Relaxed structures: CaAg2GaS4

In CaAg2GaS4, one S atom in 16 was replaced by O, P or Te. All runs used one cell of 32 atoms, in which the atoms and the lattice relaxed.

CaAg2GaS4 (I-42m), relaxed in PBEsol:
{"group": "I-42m", "cell": {"a": 6.778, "c": 7.009}, "sites": [["Ag", "4d", 0, 0.5, 0.25], ["Ca", "2a", 0, 0, 0], ["Ga", "2b", 0, 0, 0.5], ["S", "8i", 0.1932, 0.1932, 0.6916]]}

CaAg2GaS4 (I-42m), relaxed in HSE06:
{"group": "I-42m", "cell": {"a": 6.88, "c": 7.133}, "sites": [["Ag", "4d", 0, 0.5, 0.25], ["Ca", "2a", 0, 0, 0], ["Ga", "2b", 0, 0, 0.5], ["S", "8i", 0.1886, 0.1886, 0.6931]]}

O substituting for S in CaAg2GaS4 (I-42m), 1 in 16, relaxed in r2SCAN:
32
Lattice="6.903 6.903 0.1443 -6.7339 6.7339 0 -6.7435 -0.0095 6.9721" pbc="T T T"
Ca -6.555 6.913 0.139
Ga -3.307 10.161 0.112
S -2.123 2.026 1.343
S -4.708 4.611 1.343
S 2.093 4.674 1.463
S -2.06 8.827 1.463
Ag 3.462 6.802 1.838
Ag 0.068 10.195 1.838
Ag 0.089 3.208 1.952
Ag -3.526 6.823 1.952
O -5.704 7.764 2.063
S 1.31 8.044 2.084
S -1.304 5.43 2.363
S -1.124 12.344 2.371
Ga -6.594 6.874 3.395
Ca -3.215 3.519 3.564
Ga 0.074 6.808 3.579
Ca -2.995 10.473 3.619
S -5.302 5.6 4.798
S -7.868 8.166 4.798
S -1.099 8.203 4.953
S -5.265 12.369 4.953
Ag -6.659 3.446 5.152
Ag -10.022 6.809 5.152
Ag -3.204 6.886 5.284
Ag -6.582 10.264 5.284
S -4.429 9.039 5.562
S -4.61 2.123 5.714
S -8.727 4.741 5.779
S -1.978 4.756 5.815
Ca -6.848 6.62 7.035
Ga -3.213 10.255 7.103

O substituting for S in CaAg2GaS4 (I-42m), 1 in 16, relaxed in PBEsol:
32
Lattice="6.8253 6.8253 0.1273 -6.636 6.636 0 -6.6642 -0.0283 6.9021" pbc="T T T"
Ca -6.453 6.819 0.135
Ga -3.256 10.016 0.102
S -2.062 1.985 1.34
S -4.651 4.574 1.34
S 2.044 4.636 1.446
S -2 8.68 1.446
Ag 3.435 6.72 1.843
Ag 0.084 10.071 1.843
Ag 0.085 3.183 1.954
Ag -3.453 6.721 1.954
O -5.587 7.685 2.04
S 1.328 7.964 2.064
S -1.297 5.339 2.308
S -1.098 12.174 2.325
Ga -6.495 6.777 3.361
Ca -3.187 3.449 3.528
Ga 0.08 6.716 3.531
Ca -2.961 10.311 3.571
S -5.22 5.484 4.756
S -7.787 8.052 4.756
S -1.099 8.108 4.9
S -5.164 12.173 4.9
Ag -6.579 3.382 5.027
Ag -9.89 6.693 5.027
Ag -3.161 6.776 5.206
Ag -6.496 10.111 5.206
S -4.387 8.885 5.504
S -4.581 2.055 5.638
S -8.595 4.677 5.699
S -1.939 4.697 5.746
Ca -6.74 6.532 6.961
Ga -3.154 10.118 7.015

O substituting for S in CaAg2GaS4 (I-42m), 1 in 16, relaxed in HSE06:
32
Lattice="6.9403 6.9403 0.1656 -6.7297 6.7297 0 -6.7492 -0.0195 7.0131" pbc="T T T"
Ca -6.549 6.91 0.141
Ga -3.252 10.207 0.129
S -2.169 2 1.362
S -4.73 4.561 1.362
S 2.147 4.722 1.497
S -2.008 8.876 1.497
Ag 0.105 3.214 1.928
Ag -3.516 6.835 1.928
Ag 3.481 6.825 1.852
Ag 0.095 10.211 1.852
O -5.709 7.751 2.051
S 1.301 8.03 2.06
S -1.299 5.431 2.375
S -1.074 12.385 2.4
Ga -6.568 6.892 3.411
Ca -3.196 3.534 3.597
Ga 0.068 6.798 3.603
Ca -2.927 10.533 3.659
S -5.268 5.639 4.833
S -7.82 8.191 4.833
S -1.08 8.204 4.997
S -5.255 12.379 4.997
Ag -6.651 3.442 5.339
Ag -10.018 6.808 5.339
Ag -3.178 6.913 5.29
Ag -6.546 10.281 5.29
S -4.383 9.076 5.547
S -4.576 2.154 5.793
S -8.745 4.715 5.843
S -1.955 4.775 5.825
Ca -6.867 6.592 7.068
Ga -3.206 10.253 7.163

P substituting for S in CaAg2GaS4 (I-42m), 1 in 16, relaxed in r2SCAN:
32
Lattice="6.9261 6.9261 -0.0636 -6.7712 6.7712 0 -6.8819 -0.1107 7.1619" pbc="T T T"
Ga -3.338 3.433 0.031
Ca -0.021 13.522 -0.005
S 2.097 4.689 1.286
S -2.082 8.868 1.286
S -2.062 2.081 1.381
S -4.69 4.709 1.381
Ag 0.041 3.364 1.631
Ag -3.407 6.813 1.631
Ag 3.455 6.86 1.844
Ag 0.089 10.226 1.844
P -5.445 8.098 2.134
S 1.309 8.08 2.098
S -1.286 5.485 2.254
S -1.255 12.287 2.307
Ga -6.771 6.772 3.523
Ga 0.062 6.833 3.544
Ca -3.345 10.197 3.538
Ca -3.218 3.554 3.563
S -5.477 5.472 4.917
S -8.071 8.066 4.917
S -1.211 8.15 4.906
S -5.393 12.332 4.906
Ag -6.801 3.352 5.276
Ag -10.191 6.741 5.276
Ag -3.36 6.819 5.403
Ag -6.723 10.183 5.403
S -4.635 2.136 5.55
S -4.594 8.948 5.789
S -8.911 4.632 5.853
S -2.05 4.721 5.894
Ga -3.443 3.328 7.087
Ca -6.905 6.637 7.12

P substituting for S in CaAg2GaS4 (I-42m), 1 in 16, relaxed in PBEsol:
32
Lattice="6.8307 6.8307 -0.0578 -6.6914 6.6914 0 -6.7912 -0.0998 7.0683" pbc="T T T"
Ga -3.312 3.38 0.036
Ca -0.005 13.377 0.003
S 2.073 4.673 1.293
S -2.018 8.764 1.293
S -2.018 2.035 1.372
S -4.657 4.673 1.372
Ag 0.045 3.34 1.604
Ag -3.351 6.737 1.604
Ag 3.419 6.783 1.795
Ag 0.091 10.111 1.795
P -5.338 8.045 2.139
S 1.324 8.016 2.099
S -1.285 5.407 2.184
S -1.262 12.121 2.258
Ca -3.217 3.474 3.521
Ga -6.686 6.697 3.472
Ga 0.049 6.741 3.5
Ca -3.327 10.056 3.507
S -5.402 5.376 4.858
S -8.007 7.981 4.858
S -1.235 8.051 4.857
S -5.332 12.148 4.857
Ag -6.733 3.306 5.234
Ag -10.077 6.65 5.234
Ag -3.333 6.723 5.3
Ag -6.66 10.05 5.3
S -4.61 2.081 5.514
S -4.587 8.795 5.734
S -8.799 4.583 5.756
S -2.012 4.68 5.783
Ga -3.39 3.302 7.006
Ca -6.78 6.603 7.025

P substituting for S in CaAg2GaS4 (I-42m), 1 in 16, relaxed in HSE06:
32
Lattice="7.1214 7.1214 0.0218 -6.652 6.652 0 -6.8766 -0.2246 7.1765" pbc="T T T"
Ca 0.032 6.684 0.022
Ga -3.223 3.429 0.058
S -1.959 2.087 1.436
S -4.565 4.693 1.436
S 2.143 4.658 1.378
S -1.994 8.795 1.378
Ag 0.117 3.365 1.749
Ag -3.287 6.769 1.749
P -5.516 7.788 1.816
Ag 3.622 6.958 1.882
Ag 0.306 10.275 1.882
S 1.453 8.105 1.998
S -1.126 5.526 2.407
S -0.981 12.323 2.439
Ga -6.662 6.642 3.55
Ca -3.026 3.626 3.621
Ga 0.299 6.951 3.58
Ca -2.917 10.387 3.667
S -5.351 5.395 4.971
S -7.909 7.953 4.971
S -0.932 8.288 4.952
S -5.016 12.372 4.952
Ag -6.69 3.276 5.26
Ag -10.029 6.614 5.26
S -4.518 2.134 5.458
Ag -3.213 6.835 5.62
Ag -6.469 10.091 5.62
S -4.238 9.067 5.823
S -8.763 4.541 5.942
S -1.963 4.689 6.04
Ga -3.405 3.247 7.142
Ca -0.083 6.569 7.114

Te substituting for S in CaAg2GaS4 (I-42m), 1 in 16, relaxed in r2SCAN:
32
Lattice="6.8744 6.9099 -0.0268 -6.964 6.9996 -0.0103 -6.9276 0.0255 7.1548" pbc="T T T"
Ga -3.475 3.497 0.01
Ca 0.23 6.924 0.014
S -4.855 4.909 1.213
S 2.064 4.856 1.202
S -2.25 2.318 1.541
Ag -3.445 6.983 1.502
S -2.342 9.211 1.455
Ag -0.161 3.68 1.587
Ag 3.4 7.006 1.73
Ag -0.119 10.42 1.87
Te -5.742 8.388 2.054
S -1.344 5.795 2.183
S 1.263 8.357 2.261
S -1.548 12.502 2.274
Ca -3.674 3.721 3.54
Ga -0.001 7.003 3.59
Ca -3.642 10.688 3.555
Ga -7.105 6.842 3.672
S -5.629 12.537 4.76
S -5.624 5.568 4.868
S -8.238 8.167 5.13
S -1.235 8.166 5.12
Ag -6.961 10.357 5.234
Ag -6.904 3.433 5.416
Ag -3.458 6.938 5.425
Ag -10.418 6.964 5.416
S -4.693 2.188 5.672
S -2.138 4.749 5.762
S -9.054 4.778 5.819
S -4.773 9.074 5.791
Ca -7.099 13.388 7.032
Ga -3.5 3.49 7.112

Te substituting for S in CaAg2GaS4 (I-42m), 1 in 16, relaxed in PBEsol:
32
Lattice="6.7729 6.8092 -0.0144 -6.8642 6.9004 -0.0182 -6.8165 0.0287 7.0674" pbc="T T T"
Ca 0.147 6.823 0.024
Ga 3.33 10.253 -0.009
S -4.809 4.846 1.219
S 2.034 4.79 1.216
Ag -3.374 6.856 1.443
S -2.262 9.045 1.435
S -2.199 2.239 1.492
Ag -0.157 3.624 1.502
Ag 3.358 6.884 1.586
Ag -0.099 10.266 1.864
Te -5.605 8.295 2.043
S -1.359 5.653 2.209
S 1.268 8.236 2.22
S -1.534 12.294 2.239
Ca -3.57 3.668 3.494
Ca -3.551 10.522 3.527
Ga -6.995 6.75 3.622
Ga -0.001 6.902 3.563
S -5.53 12.345 4.732
S -5.522 5.485 4.84
S -8.146 8.101 5.045
S -1.252 8.09 5.058
Ag -6.856 10.231 5.162
Ag -6.803 3.405 5.356
Ag -3.418 6.839 5.44
Ag -10.274 6.872 5.387
S -4.641 2.143 5.595
S -2.082 4.713 5.695
S -4.728 8.938 5.703
S -8.897 4.766 5.768
Ga -3.428 3.431 7.034
Ca -6.989 13.255 6.962

Te substituting for S in CaAg2GaS4 (I-42m), 1 in 16, relaxed in HSE06:
32
Lattice="6.8928 6.9257 -0.0154 -6.9796 7.0125 -0.0059 -6.9409 0.0323 7.2062" pbc="T T T"
Ga -3.444 3.513 0.009
Ca 0.313 6.994 0.024
S 2.036 4.863 1.214
S -4.819 4.952 1.214
S -2.436 9.237 1.489
S -2.23 2.369 1.585
Ag -0.169 3.719 1.647
Ag -3.461 7.012 1.555
Ag 3.437 7.03 1.807
Ag -0.139 10.417 1.933
Te -5.8 8.385 2.026
S -1.302 5.886 2.165
S 1.297 8.41 2.315
S -1.544 12.507 2.305
Ca -3.713 3.728 3.565
Ga 0.033 7.046 3.626
Ca -3.691 10.727 3.581
Ga -7.135 6.824 3.705
S -5.631 12.569 4.794
S -5.65 5.563 4.915
S -8.246 8.143 5.181
S -1.183 8.176 5.205
Ag -6.988 10.363 5.275
Ag -6.914 3.432 5.431
Ag -10.436 6.973 5.383
Ag -3.444 6.963 5.496
S -4.724 2.209 5.697
S -9.058 4.744 5.8
S -2.172 4.756 5.813
S -4.758 9.094 5.877
Ca -7.108 13.349 7.088
Ga -3.556 3.512 7.163
